Relaxed structures: SnSi7Ge8

In SnSi7Ge8, one Si atom in 14 (site 3 of 4) was replaced by B, Al or Pb. All runs used one cell of 32 atoms, in which the atoms and the lattice relaxed.

SnSi7Ge8 (P-4m2), relaxed in r2SCAN:
{"group": "P-4m2", "cell": {"a": 3.967, "c": 22.511}, "sites": [["Ge", "2g", 0, 0.5, 0.0733], ["Ge", "2g", 0, 0.5, 0.3168], ["Ge", "2g", 0, 0.5, 0.5611], ["Ge", "2g", 0, 0.5, 0.8053], ["Si", "1c", 0.5, 0.5, 0.5], ["Si", "2e", 0, 0, 0.1334], ["Si", "2e", 0, 0, 0.3779], ["Si", "2f", 0.5, 0.5, 0.2557], ["Sn", "1b", 0.5, 0.5, 0]]}

SnSi7Ge8 (P-4m2), relaxed in r2SCAN+rVV10:
{"group": "P-4m2", "cell": {"a": 3.957, "c": 22.451}, "sites": [["Ge", "2g", 0, 0.5, 0.0733], ["Ge", "2g", 0, 0.5, 0.3168], ["Ge", "2g", 0, 0.5, 0.5611], ["Ge", "2g", 0, 0.5, 0.8054], ["Si", "1c", 0.5, 0.5, 0.5], ["Si", "2e", 0, 0, 0.1334], ["Si", "2e", 0, 0, 0.3779], ["Si", "2f", 0.5, 0.5, 0.2557], ["Sn", "1b", 0.5, 0.5, 0]]}

SnSi7Ge8 (P-4m2), relaxed in HSEsol+SOC:
{"group": "P-4m2", "cell": {"a": 3.944, "c": 22.358}, "sites": [["Ge", "2g", 0, 0.5, 0.073], ["Ge", "2g", 0, 0.5, 0.3167], ["Ge", "2g", 0, 0.5, 0.5611], ["Ge", "2g", 0, 0.5, 0.8056], ["Si", "1c", 0.5, 0.5, 0.5], ["Si", "2e", 0, 0, 0.1332], ["Si", "2e", 0, 0, 0.3778], ["Si", "2f", 0.5, 0.5, 0.2556], ["Sn", "1b", 0.5, 0.5, 0]]}

SnSi7Ge8 (P-4m2), relaxed in HSE06:
{"group": "P-4m2", "cell": {"a": 3.971, "c": 22.528}, "sites": [["Ge", "2g", 0, 0.5, 0.0731], ["Ge", "2g", 0, 0.5, 0.3168], ["Ge", "2g", 0, 0.5, 0.5611], ["Ge", "2g", 0, 0.5, 0.8054], ["Si", "1c", 0.5, 0.5, 0.5], ["Si", "2e", 0, 0, 0.1333], ["Si", "2e", 0, 0, 0.3778], ["Si", "2f", 0.5, 0.5, 0.2557], ["Sn", "1b", 0.5, 0.5, 0]]}

B substituting for Si (site 3 of 4) in SnSi7Ge8 (P-4m2), 1 in 14, relaxed in r2SCAN:
32
Lattice="-3.9104 3.9291 0 -3.9104 -3.9291 0 3.9104 0 22.4828" pbc="T T T"
Ge -5.889 0 1.579
Ge -1.932 0 1.579
Si -3.91 0 2.931
Si 0 0 2.973
Ge -3.91 -1.955 4.347
Ge -3.91 1.955 4.347
Si -1.955 -1.965 5.737
Si -1.955 1.965 5.737
Ge -5.87 0 7.122
Ge -1.951 0 7.122
Si -3.91 0 8.505
Si 0 0 8.517
Ge -3.91 -1.959 9.896
Ge -3.91 1.959 9.896
Si -1.955 -1.965 11.286
Si -1.955 1.965 11.286
Ge -1.943 0 12.671
Ge 1.943 0 12.671
Si -3.91 0 14.036
Si 0 0 14.087
Ge 0 -1.994 15.447
Ge 0 1.994 15.447
Si -1.955 -1.965 16.837
Si -1.955 1.965 16.837
Ge -1.79 0 18.228
Ge 1.79 0 18.228
B 0 0 19.438
Si -3.91 0 19.456
Ge 0 -1.779 20.614
Ge 0 1.779 20.614
Sn -1.955 -1.965 22.369
Sn -1.955 1.965 22.369

B substituting for Si (site 3 of 4) in SnSi7Ge8 (P-4m2), 1 in 14, relaxed in PBEsol:
32
Lattice="-3.9047 3.9195 0 -3.9047 -3.9195 0 3.9047 0 22.4713" pbc="T T T"
Ge -5.883 0 1.575
Ge -1.926 0 1.575
Si -3.905 0 2.922
Si 0 0 2.973
Ge -3.905 -1.947 4.344
Ge -3.905 1.947 4.344
Si -1.952 -1.96 5.734
Si -1.952 1.96 5.734
Ge -5.864 0 7.121
Ge -1.946 0 7.121
Si -3.905 0 8.5
Si 0 0 8.518
Ge -3.905 -1.952 9.894
Ge -3.905 1.952 9.894
Si -1.952 -1.96 11.283
Si -1.952 1.96 11.283
Ge -1.937 0 12.669
Ge 1.937 0 12.669
Si -3.905 0 14.027
Si 0 0 14.089
Ge 0 -1.994 15.444
Ge 0 1.994 15.444
Si -1.952 -1.96 16.834
Si -1.952 1.96 16.834
Ge -1.779 0 18.226
Ge 1.779 0 18.226
Si -3.905 0 19.441
B 0 0 19.425
Ge 0 -1.768 20.593
Ge 0 1.768 20.593
Sn -1.952 -1.96 22.344
Sn -1.952 1.96 22.344

Al substituting for Si (site 3 of 4) in SnSi7Ge8 (P-4m2), 1 in 14, relaxed in r2SCAN:
32
Lattice="-3.962 3.9666 0 -3.962 -3.9666 0 3.962 0 22.6924" pbc="T T T"
Sn -1.981 -1.983 0.014
Sn -1.981 1.983 0.014
Ge -5.926 0 1.712
Ge -1.998 0 1.712
Si -3.962 0 3.083
Si 0 0 3.052
Ge -3.962 -1.99 4.457
Ge -3.962 1.99 4.457
Si -1.981 -1.983 5.832
Si -1.981 1.983 5.832
Ge -5.939 0 7.21
Ge -1.985 0 7.21
Si -3.962 0 8.59
Si 0 0 8.581
Ge -3.962 -1.987 9.961
Ge -3.962 1.987 9.961
Si -1.981 -1.983 11.339
Si -1.981 1.983 11.339
Ge -1.989 0 12.714
Ge 1.989 0 12.714
Si -3.962 0 14.111
Si 0 0 14.075
Ge 0 -1.962 15.466
Ge 0 1.962 15.466
Si -1.981 -1.983 16.851
Si -1.981 1.983 16.851
Ge -2.008 0 18.22
Ge 2.008 0 18.22
Si -3.962 0 19.642
Al 0 0 19.643
Ge 0 -2.019 21.028
Ge 0 2.019 21.028

Al substituting for Si (site 3 of 4) in SnSi7Ge8 (P-4m2), 1 in 14, relaxed in PBEsol:
32
Lattice="-3.9566 3.962 0 -3.9566 -3.962 0 3.9566 0 22.6685" pbc="T T T"
Sn -1.978 -1.981 0.016
Sn -1.978 1.981 0.016
Ge -5.916 0 1.712
Ge -1.998 0 1.712
Si 0 0 3.049
Si -3.957 0 3.086
Ge -3.957 -1.99 4.454
Ge -3.957 1.99 4.454
Si -1.978 -1.981 5.828
Si -1.978 1.981 5.828
Ge -5.93 0 7.204
Ge -1.983 0 7.204
Si -3.957 0 8.584
Si 0 0 8.571
Ge -3.957 -1.986 9.951
Ge -3.957 1.986 9.951
Si -1.978 -1.981 11.327
Si -1.978 1.981 11.327
Ge -1.989 0 12.7
Ge 1.989 0 12.7
Si -3.957 0 14.099
Si 0 0 14.056
Ge 0 -1.957 15.449
Ge 0 1.957 15.449
Si -1.978 -1.981 16.831
Si -1.978 1.981 16.831
Ge -2.008 0 18.199
Ge 2.008 0 18.199
Si -3.957 0 19.619
Al 0 0 19.618
Ge 0 -2.016 21.003
Ge 0 2.016 21.003

Al substituting for Si (site 3 of 4) in SnSi7Ge8 (P-4m2), 1 in 14, relaxed in HSE06:
32
Lattice="-3.9671 3.9702 0 -3.9671 -3.9702 0 3.9671 0 22.7096" pbc="T T T"
Sn -1.984 -1.985 0.013
Sn -1.984 1.985 0.013
Ge -5.934 0 1.712
Ge -2 0 1.712
Si -3.967 0 3.085
Si 0 0 3.054
Ge -3.967 -1.992 4.46
Ge -3.967 1.992 4.46
Si -1.984 -1.985 5.837
Si -1.984 1.985 5.837
Ge -5.947 0 7.215
Ge -1.987 0 7.215
Si -3.967 0 8.596
Si 0 0 8.587
Ge -3.967 -1.989 9.969
Ge -3.967 1.989 9.969
Si -1.984 -1.985 11.347
Si -1.984 1.985 11.347
Ge -1.992 0 12.723
Ge 1.992 0 12.723
Si -3.967 0 14.121
Si 0 0 14.085
Ge 0 -1.964 15.478
Ge 0 1.964 15.478
Si -1.984 -1.985 16.863
Si -1.984 1.985 16.863
Ge -2.012 0 18.233
Ge 2.012 0 18.233
Si -3.967 0 19.659
Al 0 0 19.66
Ge 0 -2.022 21.049
Ge 0 2.022 21.049

Pb substituting for Si (site 3 of 4) in SnSi7Ge8 (P-4m2), 1 in 14, relaxed in r2SCAN:
32
Lattice="-3.9976 4.0005 0 -3.9976 -4.0005 0 3.9976 0 22.6893" pbc="T T T"
Sn -1.999 -2 0.109
Sn -1.999 2 0.109
Ge -5.952 0 1.755
Ge -2.043 0 1.755
Si -3.998 0 3.141
Si 0 0 3.066
Ge -3.998 -2.017 4.473
Ge -3.998 2.017 4.473
Si -1.999 -2 5.84
Si -1.999 2 5.84
Ge -5.989 0 7.207
Ge -2.007 0 7.207
Si -3.998 0 8.583
Si 0 0 8.565
Ge -3.998 -2.007 9.94
Ge -3.998 2.007 9.94
Si -1.999 -2 11.307
Si -1.999 2 11.307
Ge -2.012 0 12.673
Ge 2.012 0 12.673
Si 0 0 14.01
Si -3.998 0 14.069
Ge 0 -1.965 15.406
Ge 0 1.965 15.406
Si -1.999 -2 16.777
Si -1.999 2 16.777
Ge -2.13 0 18.129
Ge 2.13 0 18.129
Si -3.998 0 19.633
Pb 0 0 19.696
Ge 0 -2.185 21.171
Ge 0 2.185 21.171

Pb substituting for Si (site 3 of 4) in SnSi7Ge8 (P-4m2), 1 in 14, relaxed in PBEsol:
32
Lattice="-3.9923 3.996 0 -3.9923 -3.996 0 3.9923 0 22.6566" pbc="T T T"
Sn -1.996 -1.998 0.112
Sn -1.996 1.998 0.112
Ge -5.939 0 1.758
Ge -2.046 0 1.758
Si -3.992 0 3.15
Si 0 0 3.059
Ge -3.992 -2.02 4.47
Ge -3.992 2.02 4.47
Si -1.996 -1.998 5.835
Si -1.996 1.998 5.835
Ge -5.978 0 7.199
Ge -2.007 0 7.199
Si -3.992 0 8.575
Si 0 0 8.551
Ge -3.992 -2.007 9.926
Ge -3.992 2.007 9.926
Si -1.996 -1.998 11.29
Si -1.996 1.998 11.29
Ge -2.013 0 12.652
Ge 2.013 0 12.652
Si 0 0 13.983
Si -3.992 0 14.051
Ge 0 -1.961 15.38
Ge 0 1.961 15.38
Si -1.996 -1.998 16.748
Si -1.996 1.998 16.748
Ge -2.124 0 18.097
Ge 2.124 0 18.097
Si -3.992 0 19.594
Pb 0 0 19.673
Ge 0 -2.19 21.141
Ge 0 2.19 21.141

Pb substituting for Si (site 3 of 4) in SnSi7Ge8 (P-4m2), 1 in 14, relaxed in r2SCAN+rVV10:
32
Lattice="-3.9861 3.9892 0 -3.9861 -3.9892 0 3.9861 0 22.6238" pbc="T T T"
Sn -1.993 -1.995 0.108
Sn -1.993 1.995 0.108
Ge -5.933 0 1.749
Ge -2.039 0 1.749
Si -3.986 0 3.133
Si 0 0 3.053
Ge -3.986 -2.013 4.459
Ge -3.986 2.013 4.459
Si -1.993 -1.995 5.823
Si -1.993 1.995 5.823
Ge -5.97 0 7.186
Ge -2.002 0 7.186
Si 0 0 8.539
Si -3.986 0 8.559
Ge -3.986 -2.002 9.911
Ge -3.986 2.002 9.911
Si -1.993 -1.995 11.274
Si -1.993 1.995 11.274
Ge -2.007 0 12.636
Ge 2.007 0 12.636
Si -3.986 0 14.031
Si 0 0 13.969
Ge 0 -1.959 15.363
Ge 0 1.959 15.363
Si -1.993 -1.995 16.73
Si -1.993 1.995 16.73
Ge -2.122 0 18.077
Ge 2.122 0 18.077
Si -3.986 0 19.574
Pb 0 0 19.642
Ge 0 -2.181 21.11
Ge 0 2.181 21.11

Pb substituting for Si (site 3 of 4) in SnSi7Ge8 (P-4m2), 1 in 14, relaxed in HSEsol+SOC:
32
Lattice="-3.9716 3.9736 0 -3.9716 -3.9736 0 3.9716 0 22.5219" pbc="T T T"
Sn -1.986 -1.987 0.103
Sn -1.986 1.987 0.103
Ge -5.915 0 1.73
Ge -2.029 0 1.73
Si 0 0 3.033
Si -3.972 0 3.108
Ge -3.972 -2.004 4.432
Ge -3.972 2.004 4.432
Si -1.986 -1.987 5.791
Si -1.986 1.987 5.791
Ge -5.949 0 7.15
Ge -1.994 0 7.15
Si -3.972 0 8.518
Si 0 0 8.499
Ge -3.972 -1.994 9.867
Ge -3.972 1.994 9.867
Si -1.986 -1.987 11.225
Si -1.986 1.987 11.225
Ge -2 0 12.583
Ge 2 0 12.583
Si 0 0 13.912
Si -3.972 0 13.972
Ge 0 -1.953 15.301
Ge 0 1.953 15.301
Si -1.986 -1.987 16.663
Si -1.986 1.987 16.663
Ge -2.109 0 18.008
Ge 2.109 0 18.008
Si -3.972 0 19.495
Pb 0 0 19.553
Ge 0 -2.159 21.015
Ge 0 2.159 21.015

Pb substituting for Si (site 3 of 4) in SnSi7Ge8 (P-4m2), 1 in 14, relaxed in HSE06:
32
Lattice="-4.0011 4.0034 0 -4.0011 -4.0034 0 4.0011 0 22.6986" pbc="T T T"
Sn -2.001 -2.002 0.107
Sn -2.001 2.002 0.107
Ge -5.959 0 1.749
Ge -2.044 0 1.749
Si -4.001 0 3.136
Si 0 0 3.064
Ge -4.001 -2.018 4.471
Ge -4.001 2.018 4.471
Si -2.001 -2.002 5.84
Si -2.001 2.002 5.84
Ge -5.995 0 7.208
Ge -2.008 0 7.208
Si -4.001 0 8.584
Si 0 0 8.568
Ge -4.001 -2.008 9.944
Ge -4.001 2.008 9.944
Si -2.001 -2.002 11.312
Si -2.001 2.002 11.312
Ge -2.013 0 12.68
Ge 2.013 0 12.68
Si 0 0 14.02
Si -4.001 0 14.078
Ge 0 -1.967 15.417
Ge 0 1.967 15.417
Si -2.001 -2.002 16.789
Si -2.001 2.002 16.789
Ge -2.128 0 18.144
Ge 2.128 0 18.144
Si -4.001 0 19.645
Pb 0 0 19.704
Ge 0 -2.179 21.18
Ge 0 2.179 21.18
